Relaxed structures: La2Rh2SiGeN2

Hydrostatic pressure was applied to La2Rh2SiGeN2. The atoms and the lattice relaxed at each pressure.

La2Rh2SiGeN2 (Imma), relaxed in r2SCAN (VASP):
{"group": "Imma", "cell": {"a": 5.664, "b": 5.678, "c": 16.785}, "sites": [["Ge", "4e", 0, 0.25, 0.8272], ["La", "4e", 0, 0.25, 0.0795], ["La", "4e", 0, 0.25, 0.5775], ["N", "4e", 0, 0.25, 0.432], ["N", "4e", 0, 0.25, 0.9399], ["Rh", "8g", 0.25, 0.0061, 0.25], ["Si", "4e", 0, 0.25, 0.3268]]}

La2Rh2SiGeN2 (Imma), relaxed in PBEsol (VASP):
{"group": "Imma", "cell": {"a": 5.611, "b": 5.623, "c": 16.74}, "sites": [["Ge", "4e", 0, 0.25, 0.3281], ["La", "4e", 0, 0.25, 0.0772], ["La", "4e", 0, 0.25, 0.5794], ["N", "4e", 0, 0.25, 0.4405], ["N", "4e", 0, 0.25, 0.9329], ["Rh", "8g", 0.25, 0.0056, 0.75], ["Si", "4e", 0, 0.25, 0.8273]]}

La2Rh2SiGeN2 (Imma), at 2.5 GPa, relaxed in r2SCAN (VASP):
{"group": "Imma", "cell": {"a": 5.628, "b": 5.641, "c": 16.73}, "sites": [["Ge", "4e", 0, 0.25, 0.3275], ["La", "4e", 0, 0.25, 0.0776], ["La", "4e", 0, 0.25, 0.5796], ["N", "4e", 0, 0.25, 0.4401], ["N", "4e", 0, 0.25, 0.9323], ["Rh", "8g", 0.25, 0.0058, 0.75], ["Si", "4e", 0, 0.25, 0.827]]}

La2Rh2SiGeN2 (Imma), at 2.5 GPa, relaxed in PBEsol (VASP):
{"group": "Imma", "cell": {"a": 5.576, "b": 5.588, "c": 16.684}, "sites": [["Ge", "4e", 0, 0.25, 0.3286], ["La", "4e", 0, 0.25, 0.0773], ["La", "4e", 0, 0.25, 0.5796], ["N", "4e", 0, 0.25, 0.4408], ["N", "4e", 0, 0.25, 0.9332], ["Rh", "8g", 0.25, 0.0052, 0.75], ["Si", "4e", 0, 0.25, 0.8275]]}

La2Rh2SiGeN2 (Imma), at 5 GPa, relaxed in r2SCAN (VASP):
{"group": "Imma", "cell": {"a": 5.595, "b": 5.607, "c": 16.677}, "sites": [["Ge", "4e", 0, 0.25, 0.1721], ["La", "4e", 0, 0.25, 0.4223], ["La", "4e", 0, 0.25, 0.9202], ["N", "4e", 0, 0.25, 0.0596], ["N", "4e", 0, 0.25, 0.5675], ["Rh", "8g", 0.25, 0.0055, 0.75], ["Si", "4e", 0, 0.25, 0.6728]]}

La2Rh2SiGeN2 (Imma), at 5 GPa, relaxed in PBEsol (VASP):
{"group": "Imma", "cell": {"a": 5.543, "b": 5.554, "c": 16.633}, "sites": [["Ge", "4e", 0, 0.25, 0.829], ["La", "4e", 0, 0.25, 0.0798], ["La", "4e", 0, 0.25, 0.5774], ["N", "4e", 0, 0.25, 0.4334], ["N", "4e", 0, 0.25, 0.9411], ["Rh", "8g", 0.25, 0.0049, 0.25], ["Si", "4e", 0, 0.25, 0.3277]]}

La2Rh2SiGeN2 (Imma), at 7.5 GPa, relaxed in r2SCAN (VASP):
{"group": "Imma", "cell": {"a": 5.564, "b": 5.576, "c": 16.63}, "sites": [["Ge", "4e", 0, 0.25, 0.3283], ["La", "4e", 0, 0.25, 0.0777], ["La", "4e", 0, 0.25, 0.58], ["N", "4e", 0, 0.25, 0.4406], ["N", "4e", 0, 0.25, 0.9327], ["Rh", "8g", 0.25, 0.0053, 0.75], ["Si", "4e", 0, 0.25, 0.8274]]}

La2Rh2SiGeN2 (Imma), at 7.5 GPa, relaxed in PBEsol (VASP):
{"group": "Imma", "cell": {"a": 5.513, "b": 5.524, "c": 16.582}, "sites": [["Ge", "4e", 0, 0.25, 0.3294], ["La", "4e", 0, 0.25, 0.0774], ["La", "4e", 0, 0.25, 0.58], ["N", "4e", 0, 0.25, 0.4414], ["N", "4e", 0, 0.25, 0.9336], ["Rh", "8g", 0.25, 0.0047, 0.75], ["Si", "4e", 0, 0.25, 0.8279]]}
